Computed properties of GaSiIO6 (P312)

This crystal was modelled from GaPbIO6 (P312) by replacing Pb by Si.

Our DFT code relaxed the cell in r2SCAN, with our DFT code's soft PAW datasets, plane waves to 500 eV, Gaussian smearing of 0.02 eV. That geometry also served for G0W0@r2SCAN (VASP). A copy was also relaxed with PBEsol (our DFT code).

Computing times, on virtual CPUs of a shared AMD EPYC server
Method | k-points | One run
r2SCAN (our DFT code) | 6×6×5 | 34 s on 1 CPU
PBEsol (our DFT code) | 6×6×5 | 13 s on 1 CPU
r2SCAN+rVV10 (our DFT code) | 6×6×5 | 16 s on 1 CPU
HLE17 (VASP) | 6×6×5 | not given
HSE06 (our DFT code) | 4×4×3 | 39 s on 1 CPU
sX-LDA (VASP) | 4×4×3 | not given
G0W0@r2SCAN (VASP) | 3×3×3 | not given
evGW0@r2SCAN (VASP) | 3×3×3 | not given
RPA@r2SCAN (VASP) | n/a | not given
One run is the wall time to compute the 9-atom cell from scratch, at fixed geometry with those k-points, plus any analysis of its bands, orbitals and charges, which differs between methods. The RPA's time for a cell covers about twenty starts of its program, on the primitive cell and several k-meshes, which count as one run.

The cell's proportions changed by 24% as it relaxed. A machine-learned potential finds that this structure, once disturbed, distorts and gains at least 266 meV per atom. The G0W0@r2SCAN k-mesh misses a band edge, which was reached by a step of 0.49 eV along the r2SCAN bands. Spin-orbit coupling is left out of the properties listed below, though the crystal holds I. The formation energy's elemental references include the I2 molecule.

The crystal is trigonal (P312). Its primitive cell in fractional coordinates:
a, b, c = 4.98, 4.98, 4.194 Å; α, β, γ = 90°, 90°, 120°
O 0.3003 0.9843 0.7636
O 0.0157 0.316 0.7636
O 0.684 0.6997 0.7636
O 0.0157 0.6997 0.2364
O 0.684 0.9843 0.2364
O 0.3003 0.316 0.2364
Ga 0.3333 0.6667 0.5
I 0.6667 0.3333 0.5
Si 0 0 0

Band gap (eV): r2SCAN gives 1.86, G0W0@r2SCAN gives 2.59, PBEsol gives 1.56
Formation energy (eV/atom): r2SCAN gives −1.271, PBEsol gives −1.315
Volume per atom (Å³): r2SCAN gives 10.01, PBEsol gives 10.04
Bulk modulus (GPa): PBEsol gives 219

In r2SCAN the gap is indirect; the valence edge is mainly O p; the conduction edge is mainly I p and O p. The self-consistent evGW0@r2SCAN in the program VASP gives a band gap of 2.62 eV.

At 0 K, r2SCAN finds it unstable, with imaginary vibration at the zone centre (down to 131i cm⁻¹). The RPA's numerical error is about 5 meV per atom in a crystal with a clear gap and 15 in one without, or at times three times that, so it doesn't resolve smaller differences. In RPA@r2SCAN (VASP), at the r2SCAN geometry, this crystal's formation energy from the elements is −1.269 eV/atom.